Relaxed structures: TiTaSi2

Films of TiTaSi2 with (11-20) faces were cut to different thicknesses. Each has the bulk's composition, and bare surfaces. The in-plane lattice was held at the bulk's, and all atoms relaxed.

The (11-20) surface of TiTaSi2 (P-6m2), 4.4 Å film, relaxed in PBEsol (VASP):
12
Lattice="8.2656 0 0 0 5.0353 0 0 0 15.9091" pbc="T T F"
Ta 0 2.513 6.7
Ti 4.133 2.513 6.668
Si 2.102 4.095 6.684
Si 6.164 4.095 6.684
Si 2.108 1.521 7.955
Si 6.157 1.521 7.955
Ta 0 4.924 7.955
Ti 4.133 4.902 7.955
Ta 0 2.513 9.21
Ti 4.133 2.513 9.241
Si 2.102 4.095 9.225
Si 6.164 4.095 9.225

The (11-20) surface of TiTaSi2 (P-6m2), 5.8 Å film, relaxed in PBEsol (VASP):
16
Lattice="8.2656 0 0 0 5.0353 0 0 0 17.3637" pbc="T T F"
Ti 4.133 2.551 6.47
Ta 0 2.608 6.677
Si 2.17 3.978 7.064
Si 6.095 3.978 7.064
Si 2.117 1.456 7.479
Si 6.149 1.456 7.479
Ta 0 0.017 7.965
Ti 4.133 0.085 8.182
Ti 4.133 2.603 9.182
Ta 0 2.534 9.399
Si 2.117 3.973 9.884
Si 6.149 3.973 9.884
Si 2.17 1.46 10.3
Si 6.095 1.46 10.3
Ta 0 0.09 10.686
Ti 4.133 0.033 10.894

The (11-20) surface of TiTaSi2 (P-6m2), 7.3 Å film, relaxed in PBEsol (VASP):
20
Lattice="8.2656 0 0 0 5.0353 0 0 0 18.8182" pbc="T T F"
Ti 4.133 2.53 6.602
Ta 0 2.571 6.636
Si 2.111 4.071 6.696
Si 6.154 4.071 6.696
Si 2.096 1.562 7.83
Si 6.17 1.562 7.83
Ta 0 4.954 7.912
Ti 4.133 4.94 7.973
Ta 0 2.391 9.409
Ti 4.133 2.402 9.409
Si 2.083 4.092 9.409
Si 6.182 4.092 9.409
Ti 4.133 4.94 10.845
Ta 0 4.954 10.906
Si 2.096 1.562 10.988
Si 6.17 1.562 10.988
Si 2.111 4.071 12.123
Si 6.154 4.071 12.123
Ti 4.133 2.53 12.217
Ta 0 2.571 12.183

The (11-20) surface of TiTaSi2 (P-6m2), 8.7 Å film, relaxed in PBEsol (VASP):
24
Lattice="8.2656 0 0 0 5.0353 0 0 0 20.2728" pbc="T T F"
Ti 4.133 2.519 6.567
Ta 0 2.552 6.678
Si 2.131 4.035 6.821
Si 6.134 4.035 6.821
Si 2.108 1.497 7.727
Si 6.158 1.497 7.727
Ta 0 4.975 7.924
Ti 4.133 4.974 8.044
Ti 4.133 2.478 9.332
Ta 0 2.452 9.38
Si 2.098 4.143 9.584
Si 6.168 4.143 9.584
Si 2.098 1.625 10.689
Si 6.168 1.625 10.689
Ta 0 4.969 10.892
Ti 4.133 4.996 10.941
Ti 4.133 2.456 12.229
Ta 0 2.457 12.348
Si 2.108 4.015 12.546
Si 6.158 4.015 12.546
Si 2.131 1.517 13.452
Si 6.134 1.517 13.452
Ta 0 0.035 13.595
Ti 4.133 0.001 13.706
